Relaxed structures: Sc2S3

In Sc2S3, one Sc atom in 16 (site 2 of 2) was replaced by Cu, Ru or In. All runs used one cell of 40 atoms, in which the atoms and the lattice relaxed.

Sc2S3 (Fddd), relaxed in SG4 (VASP):
{"group": "Fddd", "origin": 2, "cell": {"a": 7.316, "b": 10.27, "c": 21.797}, "sites": [["S", "16e", 0.1191, 0.375, 0.875], ["S", "32h", 0.1189, 0.3723, 0.7065], ["Sc", "16g", 0.125, 0.125, 0.3731], ["Sc", "16g", 0.125, 0.125, 0.5415]]}

Cu substituting for Sc (site 2 of 2) in Sc2S3 (Fddd), 1 in 16, spin-polarized, relaxed in r2SCAN (our DFT code):
40
Lattice="-7.3534 -0.0197 0 0.028 10.43 0 -0.014 -5.215 -11.0285" pbc="T T T"
Cu -5.522 -2.622 -11.016
S -1.768 -0.003 -11.026
Sc -1.831 2.603 -10.966
S -1.895 5.208 -11.026
S -3.685 -2.656 -9.292
S -7.359 -2.588 -9.292
Sc -7.298 -0.055 -9.219
S -7.295 2.526 -9.231
S -3.721 2.66 -9.231
Sc -3.718 5.241 -9.219
Sc -1.845 -2.612 -7.414
Sc -5.508 2.593 -7.359
S -1.771 -0.06 -7.312
S -5.554 0.037 -7.294
S -5.462 5.148 -7.294
S -1.891 5.265 -7.312
Sc -3.662 -0.007 -5.568
Sc -0.001 5.212 -5.568
S -3.613 -2.613 -5.534
S -0.078 -2.612 -5.534
Sc 0.001 -0.005 -5.471
S -7.292 2.585 -5.501
S -3.724 2.6 -5.501
Sc -3.663 5.21 -5.471
S -5.457 0.035 -3.739
S -1.892 -0.049 -3.721
Sc -5.508 2.593 -3.656
S -5.559 5.15 -3.739
S -1.771 5.254 -3.721
Sc -1.817 7.818 -3.669
Sc -3.705 -0.018 -1.819
Sc -7.311 5.203 -1.819
S -0.041 7.777 -1.787
S -3.594 7.858 -1.787
S -7.199 2.635 -1.688
S -3.817 2.55 -1.688
Sc -1.831 2.603 -0.019
S -5.538 5.237 -0.015
Sc -5.494 7.808 -0.044
S -5.45 10.379 -0.015

Cu substituting for Sc (site 2 of 2) in Sc2S3 (Fddd), 1 in 16, spin-polarized, relaxed in PBEsol (our DFT code):
40
Lattice="-7.2521 -0.0231 0 0.0328 10.288 0 -0.0164 -5.144 -10.8858" pbc="T T T"
S -1.768 -0.004 -10.885
S -1.842 5.137 -10.885
Cu -5.447 -2.589 -10.847
Sc -1.805 2.566 -10.834
S -7.237 -2.576 -9.162
S -3.657 -2.602 -9.162
Sc -7.196 -0.055 -9.103
S -7.21 2.507 -9.096
S -3.652 2.603 -9.096
Sc -3.665 5.164 -9.103
Sc -1.821 -2.578 -7.319
Sc -5.431 2.555 -7.264
S -5.461 0.016 -7.217
S -1.76 -0.044 -7.236
S -5.4 5.093 -7.217
S -1.85 5.177 -7.236
S -3.585 -2.579 -5.467
S -0.058 -2.577 -5.467
Sc -3.61 -0.003 -5.489
Sc 0 5.136 -5.489
Sc -7.25 -0.031 -5.412
S -7.216 2.545 -5.429
S -3.646 2.564 -5.429
Sc -3.611 5.14 -5.412
S -5.395 0.014 -3.678
S -1.85 -0.032 -3.656
S -5.467 5.095 -3.678
S -1.759 5.164 -3.656
Sc -5.431 2.555 -3.617
Sc -1.788 7.71 -3.622
Sc -3.652 -0.022 -1.796
Sc -7.21 5.131 -1.796
S -3.556 7.731 -1.78
S -0.021 7.69 -1.78
S -3.769 2.534 -1.66
S -7.092 2.575 -1.66
Sc -1.805 2.566 -0.015
S -5.437 5.158 -0.017
Sc -5.414 7.699 -0.034
S -5.392 10.24 -0.017

Cu substituting for Sc (site 2 of 2) in Sc2S3 (Fddd), 1 in 16, spin-polarized, relaxed in r2SCAN+D3(BJ)-ATM (our DFT code):
40
Lattice="-7.307 -0.0215 0 0.0305 10.3676 0 -0.0152 -5.1838 -10.9768" pbc="T T T"
Cu -5.488 -2.608 -10.964
S -1.768 -0.004 -10.974
S -1.87 5.177 -10.974
Sc -1.819 2.587 -10.919
S -7.304 -2.587 -9.24
S -3.672 -2.629 -9.24
Sc -7.25 -0.058 -9.176
S -7.257 2.518 -9.18
S -3.688 2.634 -9.18
Sc -3.695 5.21 -9.176
Sc -1.834 -2.597 -7.383
S -5.509 0.025 -7.267
S -1.767 -0.05 -7.287
Sc -5.473 2.576 -7.325
S -5.436 5.127 -7.267
S -1.871 5.223 -7.287
S -3.602 -2.598 -5.508
S -0.066 -2.597 -5.508
Sc -3.637 -0.006 -5.538
S -7.258 2.567 -5.475
S -3.687 2.584 -5.475
Sc -0.001 5.18 -5.538
Sc -7.306 -0.028 -5.45
Sc -3.639 5.179 -5.45
S -5.43 0.023 -3.713
S -1.871 -0.039 -3.694
S -5.515 5.128 -3.713
S -1.768 5.212 -3.694
Sc -1.804 7.77 -3.651
Sc -5.473 2.576 -3.639
Sc -3.682 -0.016 -1.81
Sc -7.263 5.168 -1.81
S -0.029 7.739 -1.787
S -3.578 7.801 -1.787
S -3.784 2.547 -1.689
S -7.162 2.604 -1.689
Sc -1.819 2.587 -0.016
S -5.487 5.197 -0.015
Sc -5.457 7.76 -0.039
S -5.428 10.322 -0.015

Cu substituting for Sc (site 2 of 2) in Sc2S3 (Fddd), 1 in 16, spin-polarized, relaxed in HISS (our DFT code):
40
Lattice="-7.3528 -0.0208 0 0.0295 10.4261 0 -0.0148 -5.2131 -11.0131" pbc="T T T"
Cu -5.522 -2.622 -10.995
S -1.759 -0.002 -11.011
S -1.902 5.205 -11.011
Sc -1.831 2.601 -10.947
S -3.666 -2.666 -9.282
S -0.025 -2.557 -9.282
Sc -7.31 -0.062 -9.198
S -7.278 2.508 -9.236
S -3.737 2.674 -9.236
Sc -3.704 5.244 -9.198
Sc -1.846 -2.612 -7.398
S -1.765 -0.067 -7.289
S -5.566 0.047 -7.275
Sc -5.507 2.591 -7.343
S -5.448 5.135 -7.275
S -1.897 5.27 -7.289
Sc -3.665 -0.011 -5.568
Sc 0.003 5.214 -5.568
S -3.604 -2.612 -5.523
S -0.087 -2.611 -5.523
Sc -7.352 -0.027 -5.455
S -7.279 2.584 -5.492
S -3.735 2.597 -5.492
Sc -3.662 5.209 -5.455
S -1.902 -0.06 -3.727
S -5.447 0.045 -3.74
Sc -5.507 2.591 -3.655
S -5.567 5.136 -3.74
S -1.759 5.263 -3.727
Sc -1.816 7.814 -3.673
Sc -3.696 -0.02 -1.822
Sc -7.318 5.202 -1.822
S -0.05 7.766 -1.776
S -3.582 7.863 -1.776
S -3.832 2.53 -1.671
S -7.183 2.652 -1.671
Sc -5.492 7.804 -0.063
Sc -1.831 2.601 -0.022
S -5.554 5.24 -0.015
S -5.43 10.368 -0.015

Ru substituting for Sc (site 2 of 2) in Sc2S3 (Fddd), 1 in 16, spin-polarized, relaxed in r2SCAN (our DFT code):
40
Lattice="-7.3639 -0.0522 0 0.0732 10.3389 0 -0.0366 -5.1695 -11.0404" pbc="T T T"
S -1.976 -5.176 -11.028
Ru -5.541 -2.624 -11.029
S -1.742 -0.019 -11.028
Sc -1.823 2.572 -10.974
S -7.375 -2.651 -9.297
S -3.707 -2.597 -9.297
S -7.272 2.459 -9.269
S -3.737 2.632 -9.269
Sc -7.289 -0.131 -9.207
Sc -3.721 5.222 -9.207
Sc -1.859 -2.598 -7.414
Sc -5.505 2.546 -7.373
S -1.765 -0.053 -7.32
S -5.553 -0.008 -7.296
S -5.456 5.099 -7.296
S -1.881 5.197 -7.32
Sc -3.659 -0.02 -5.571
Sc 0.014 5.164 -5.571
S -3.622 -2.601 -5.534
Sc -7.36 -0.059 -5.475
S -7.286 2.531 -5.519
S -3.723 2.56 -5.519
Sc -3.649 5.15 -5.475
S -0.023 7.744 -5.534
S -5.459 0.003 -3.738
S -1.892 -0.044 -3.718
Sc -5.505 2.546 -3.67
S -5.551 5.089 -3.738
S -1.753 5.188 -3.718
Sc -1.786 7.741 -3.673
Sc -3.709 0.004 -1.835
Sc -7.301 5.087 -1.835
S 0.003 7.7 -1.776
S -3.575 7.782 -1.776
S -7.208 2.532 -1.703
S -3.801 2.559 -1.703
Sc -5.468 7.715 -0.059
S -5.503 0.072 -0.013
Sc -1.823 2.572 -0.019
S -5.507 5.019 -0.013

Ru substituting for Sc (site 2 of 2) in Sc2S3 (Fddd), 1 in 16, spin-polarized, relaxed in PBEsol (our DFT code):
40
Lattice="-7.2508 -0.063 0 0.0884 10.1881 0 -0.0442 -5.0941 -10.8896" pbc="T T T"
S -1.942 -5.097 -10.871
Ru -5.46 -2.594 -10.85
S -1.728 -0.029 -10.871
Sc -1.791 2.531 -10.83
S -7.234 -2.669 -9.156
S -3.687 -2.519 -9.156
Sc -7.148 -0.157 -9.094
S -7.179 2.422 -9.116
S -3.653 2.578 -9.116
Sc -3.684 5.157 -9.094
Sc -1.835 -2.563 -7.33
Sc -5.416 2.5 -7.277
S -5.441 -0.04 -7.214
S -1.744 -0.034 -7.244
S -5.391 5.04 -7.214
S -1.838 5.097 -7.244
S -3.593 -2.563 -5.467
Sc -3.589 -0.022 -5.488
Sc 0.007 5.085 -5.488
S 0.011 7.626 -5.467
Sc -7.246 -0.08 -5.413
S -7.196 2.477 -5.443
S -3.636 2.522 -5.443
Sc -3.586 5.079 -5.413
S -5.386 -0.023 -3.674
S -5.446 5.023 -3.674
S -1.843 -0.028 -3.647
Sc -5.416 2.5 -3.637
S -1.738 5.091 -3.647
Sc -1.746 7.625 -3.62
Sc -3.663 0.002 -1.803
Sc -7.169 4.997 -1.803
S -3.52 7.645 -1.766
S 0.027 7.606 -1.766
S -7.096 2.456 -1.678
S -3.736 2.543 -1.678
S -5.465 0.053 -0.021
Sc -1.791 2.531 -0.022
S -5.367 4.946 -0.021
Sc -5.372 7.594 -0.04

Ru substituting for Sc (site 2 of 2) in Sc2S3 (Fddd), 1 in 16, spin-polarized, relaxed in r2SCAN+D3(BJ)-ATM (our DFT code):
40
Lattice="-7.3177 -0.0522 0 0.0733 10.2823 0 -0.0366 -5.1412 -10.9904" pbc="T T T"
S -1.954 -5.148 -10.977
Ru -5.507 -2.61 -10.976
S -1.741 -0.02 -10.977
Sc -1.811 2.558 -10.927
S -7.32 -2.648 -9.245
S -3.693 -2.572 -9.245
Sc -7.239 -0.132 -9.167
S -7.235 2.454 -9.218
S -3.705 2.609 -9.218
Sc -3.701 5.194 -9.167
Sc -1.848 -2.584 -7.384
S -5.509 -0.017 -7.271
S -1.761 -0.044 -7.296
Sc -5.47 2.531 -7.34
S -5.431 5.08 -7.271
S -1.862 5.159 -7.296
S -3.611 -2.586 -5.509
Sc -7.313 -0.061 -5.455
Sc -3.634 -0.02 -5.543
S -7.252 2.515 -5.493
S -3.688 2.547 -5.493
Sc -3.627 5.123 -5.455
Sc 0.012 5.135 -5.543
S -0.011 7.701 -5.509
S -5.431 -0.007 -3.715
S -1.871 -0.035 -3.693
Sc -5.47 2.531 -3.654
S -5.508 5.07 -3.715
S -1.751 5.15 -3.693
Sc -1.774 7.699 -3.655
Sc -3.686 0.003 -1.828
Sc -7.254 5.059 -1.828
S -3.559 7.73 -1.775
S 0.01 7.667 -1.775
S -7.171 2.51 -1.702
S -3.769 2.553 -1.702
Sc -5.433 7.673 -0.053
S -5.483 0.067 -0.016
Sc -1.811 2.558 -0.016
S -5.457 4.996 -0.016

Ru substituting for Sc (site 2 of 2) in Sc2S3 (Fddd), 1 in 16, spin-polarized, relaxed in HISS (our DFT code):
40
Lattice="-7.3675 -0.0437 0 0.0614 10.3365 0 -0.0307 -5.1683 -11.0285" pbc="T T T"
Ru -5.541 -2.617 -11.003
S -1.741 -0.013 -11.021
Sc -1.827 2.573 -10.957
S -1.912 5.159 -11.021
S -3.684 -2.613 -9.296
S -0.031 -2.577 -9.296
S -7.266 2.461 -9.271
S -3.754 2.642 -9.271
Sc -7.311 -0.111 -9.197
Sc -3.71 5.214 -9.197
Sc -1.857 -2.595 -7.398
Sc -5.51 2.551 -7.362
S -1.759 -0.061 -7.3
S -5.572 0.011 -7.28
S -5.448 5.092 -7.28
S -1.894 5.208 -7.3
Sc -3.667 -0.018 -5.574
Sc 0.014 5.165 -5.574
S -3.61 -2.598 -5.525
Sc -7.363 -0.049 -5.461
S -7.281 2.54 -5.513
S -3.74 2.563 -5.513
Sc -3.658 5.152 -5.461
S -0.043 7.744 -5.525
S -1.905 -0.053 -3.727
S -5.45 0.017 -3.744
Sc -5.51 2.551 -3.667
S -5.571 5.085 -3.744
S -1.749 5.199 -3.727
Sc -1.796 7.741 -3.672
Sc -3.703 0.005 -1.833
Sc -7.317 5.098 -1.833
S -0.015 7.69 -1.765
S -3.577 7.793 -1.765
S -3.826 2.545 -1.689
S -7.195 2.557 -1.689
Sc -5.48 7.72 -0.067
S -5.481 0.082 -0.009
Sc -1.827 2.573 -0.031
S -5.54 5.021 -0.009

In substituting for Sc (site 2 of 2) in Sc2S3 (Fddd), 1 in 16, relaxed in r2SCAN (our DFT code):
40
Lattice="-7.4268 0.0099 0 -0.0139 10.4594 0 0.007 -5.2297 -11.0696" pbc="T T T"
S -1.792 0.004 -11.068
S -1.928 5.231 -11.068
In -5.567 -2.607 -11.046
Sc -1.86 2.617 -11.011
S -3.632 -2.68 -9.269
S -0.075 -2.545 -9.269
S -7.371 2.578 -9.28
S -3.776 2.667 -9.28
Sc -0.012 0.013 -9.218
Sc -3.708 5.222 -9.218
Sc -1.853 -2.612 -7.361
Sc -5.574 2.622 -7.389
S -1.795 -0.053 -7.308
S -5.636 0.063 -7.319
S -5.511 5.182 -7.319
S -1.926 5.288 -7.308
Sc -3.717 0.005 -5.59
Sc -7.43 5.24 -5.59
Sc -7.424 0.008 -5.48
S -7.357 2.623 -5.538
S -3.79 2.621 -5.538
Sc -3.723 5.237 -5.48
S -3.653 7.848 -5.525
S -0.082 7.846 -5.525
S -1.919 -0.053 -3.754
S -5.505 0.065 -3.751
S -5.642 5.18 -3.751
S -1.801 5.288 -3.754
Sc -5.574 2.622 -3.707
Sc -1.867 7.847 -3.679
Sc -3.698 -0.01 -1.855
Sc -0.022 5.244 -1.855
S -3.747 2.563 -1.812
S -7.4 2.681 -1.812
S -0.079 7.795 -1.782
S -3.656 7.899 -1.782
Sc -5.581 7.852 -0.05
Sc -1.86 2.617 -0.048
S -5.67 5.277 -0.001
S -5.491 10.427 -0.001

In substituting for Sc (site 2 of 2) in Sc2S3 (Fddd), 1 in 16, relaxed in PBEsol (our DFT code):
40
Lattice="-7.3395 0.0135 0 -0.0189 10.3226 0 0.0095 -5.1613 -10.9288" pbc="T T T"
In -5.5 -2.571 -10.924
S -1.793 0.005 -10.928
Sc -1.84 2.584 -10.876
S -1.886 5.163 -10.928
S -3.593 -2.632 -9.132
S -0.067 -2.523 -9.132
Sc -0.018 0.016 -9.096
S -7.297 2.566 -9.148
S -3.721 2.615 -9.148
Sc -3.661 5.152 -9.096
Sc -1.83 -2.577 -7.264
Sc -5.509 2.591 -7.296
S -5.559 0.048 -7.24
S -1.787 -0.034 -7.225
S -5.459 5.133 -7.24
S -1.892 5.202 -7.225
Sc -3.675 0.005 -5.513
S -7.291 2.592 -5.468
S -3.727 2.589 -5.468
Sc -7.344 5.176 -5.513
S -3.634 7.747 -5.451
S -0.064 7.744 -5.451
Sc -7.336 0.012 -5.415
Sc -3.682 5.17 -5.415
S -1.884 -0.035 -3.694
S -5.452 0.051 -3.688
Sc -5.509 2.591 -3.661
S -5.566 5.131 -3.688
S -1.795 5.203 -3.694
Sc -1.849 7.745 -3.63
Sc -3.651 -0.01 -1.834
S -3.68 2.546 -1.815
S -7.338 2.635 -1.815
Sc -0.029 5.178 -1.834
S -0.071 7.711 -1.772
S -3.628 7.779 -1.772
Sc -1.84 2.584 -0.038
S -5.593 5.216 0
Sc -5.519 7.752 -0.044
S -5.444 10.288 0

In substituting for Sc (site 2 of 2) in Sc2S3 (Fddd), 1 in 16, relaxed in SG4 (VASP):
40
Lattice="-7.3305 0.0123 0 -0.0173 10.3091 0 0.0087 -5.1545 -10.9134" pbc="T T T"
S -1.797 0.004 -10.911
Sc -1.837 2.58 -10.867
S -1.877 5.156 -10.911
S -3.597 -2.623 -9.116
S -0.06 -2.526 -9.116
Sc -0.017 0.015 -9.085
S -7.292 2.566 -9.131
S -3.712 2.607 -9.131
Sc -3.657 5.146 -9.085
Sc -1.828 -2.574 -7.254
Sc -5.502 2.587 -7.284
S -5.548 0.043 -7.234
S -1.789 -0.029 -7.22
S -5.457 5.13 -7.234
S -1.885 5.19 -7.22
Sc -3.67 0.005 -5.499
S -7.289 2.588 -5.461
S -3.715 2.585 -5.461
Sc -7.334 5.168 -5.499
Sc -7.327 0.011 -5.413
Sc -3.677 5.163 -5.413
S -3.635 7.736 -5.444
S -0.056 7.733 -5.444
S -5.45 0.045 -3.678
S -1.877 -0.03 -3.684
Sc -5.502 2.587 -3.657
S -5.554 5.128 -3.678
S -1.796 5.191 -3.684
Sc -1.846 7.735 -3.628
Sc -3.647 -0.01 -1.828
S -3.671 2.548 -1.817
S -7.333 2.625 -1.817
Sc -0.027 5.17 -1.828
S -0.064 7.706 -1.774
S -3.627 7.764 -1.774
In -5.502 2.587 -0.004
Sc -1.837 2.58 -0.031
S -5.577 5.205 0
Sc -5.511 7.741 -0.038
S -5.444 10.277 0

In substituting for Sc (site 2 of 2) in Sc2S3 (Fddd), 1 in 16, relaxed in r2SCAN+D3(BJ)-ATM (our DFT code):
40
Lattice="-7.3814 0.0095 0 -0.0133 10.3996 0 0.0067 -5.1998 -11.0169" pbc="T T T"
In -5.533 -2.593 -10.999
S -1.793 0.003 -11.016
Sc -1.849 2.602 -10.961
S -1.905 5.201 -11.016
S -3.618 -2.654 -9.216
S -0.066 -2.541 -9.216
Sc -0.012 0.012 -9.172
S -7.334 2.572 -9.228
S -3.745 2.642 -9.228
Sc -3.686 5.193 -9.172
Sc -5.539 2.607 -7.355
Sc -1.842 -2.598 -7.328
S -1.792 -0.043 -7.281
S -5.593 0.052 -7.292
S -5.486 5.162 -7.292
S -1.906 5.247 -7.281
Sc -3.694 0.004 -5.56
Sc -7.385 5.21 -5.56
Sc -7.379 0.007 -5.456
S -7.324 2.608 -5.512
S -3.755 2.606 -5.512
Sc -3.7 5.207 -5.456
S -3.642 7.803 -5.498
S -0.069 7.801 -5.498
S -1.899 -0.043 -3.728
S -5.48 0.055 -3.725
Sc -5.539 2.607 -3.687
S -5.599 5.159 -3.725
S -1.798 5.248 -3.728
Sc -1.855 7.802 -3.661
Sc -3.676 -0.009 -1.847
S -3.715 2.558 -1.814
S -7.364 2.656 -1.814
Sc -0.021 5.214 -1.847
S -3.641 7.844 -1.781
S -0.07 7.76 -1.781
Sc -1.849 2.602 -0.043
S -5.622 5.246 -0.001
Sc -5.546 7.807 -0.047
S -5.47 10.368 -0.001

In substituting for Sc (site 2 of 2) in Sc2S3 (Fddd), 1 in 16, relaxed in HISS (our DFT code):
40
Lattice="-7.4144 0.0079 0 -0.011 10.4444 0 0.0055 -5.2222 -11.0486" pbc="T T T"
In -5.558 -2.605 -11.015
Sc -1.856 2.613 -10.983
S -3.623 -2.682 -9.267
S -0.079 -2.536 -9.267
S -7.349 2.561 -9.271
S -3.778 2.673 -9.271
Sc -0.006 0.009 -9.204
Sc -3.706 5.217 -9.204
Sc -5.564 2.617 -7.373
Sc -1.851 -2.609 -7.348
S -1.781 -0.063 -7.288
S -5.635 0.07 -7.296
S -5.492 5.164 -7.296
S -1.931 5.289 -7.288
Sc -3.709 0.004 -5.587
Sc -7.418 5.23 -5.587
Sc -7.412 0.006 -5.462
S -7.335 2.617 -5.527
S -3.792 2.617 -5.527
Sc -3.715 5.228 -5.462
S -3.634 7.836 -5.516
S -0.09 7.834 -5.516
S -1.926 -0.062 -3.755
S -5.487 0.072 -3.753
S -5.64 5.162 -3.753
S -1.787 5.288 -3.755
Sc -5.564 2.617 -3.698
Sc -1.862 7.835 -3.674
Sc -3.696 -0.009 -1.848
S -3.759 2.55 -1.791
S -7.368 2.684 -1.791
Sc -0.017 5.235 -1.848
S -0.086 7.775 -1.77
S -3.638 7.896 -1.77
Sc -1.856 2.613 -0.055
Sc -5.569 7.839 -0.057
S -1.783 5.225 0.001
S -5.665 5.264 -0.001
S -5.473 10.414 -0.001
S -1.941 10.446 0.001
